Relaxed structures: CeO2

In CeO2, every Ce atom was replaced by Si, Ti, Nb or Hf. Each began in the structure of CeO2, and the atoms and the lattice relaxed within its symmetry.

CeO2 (P42/mnm), relaxed in PBE:
{"group": "P4_2/mnm", "cell": {"a": 5.152, "c": 3.625}, "sites": [["Ce", "2a", 0, 0, 0], ["O", "4f", 0.1872, 0.8128, 0.5]]}
